Relaxed structures: InAl3

In InAl3, every In atom was replaced by Mg, Ga or Sn. Each began in the structure of InAl3, and the atoms and the lattice relaxed within its symmetry.

InAl3 (Cmmm), relaxed in PBEsol (VASP):
{"group": "Cmmm", "cell": {"a": 5.991, "b": 8.073, "c": 3.092}, "sites": [["Al", "2a", 0, 0, 0], ["Al", "4f", 0.25, 0.25, 0.5], ["In", "2b", 0, 0.5, 0]]}

GaAl3 (Cmmm), relaxed in PBEsol (VASP):
{"group": "Cmmm", "cell": {"a": 5.66, "b": 7.93, "c": 2.92}, "sites": [["Al", "2a", 0, 0, 0], ["Al", "4f", 0.25, 0.25, 0.5], ["Ga", "2b", 0, 0.5, 0]]}
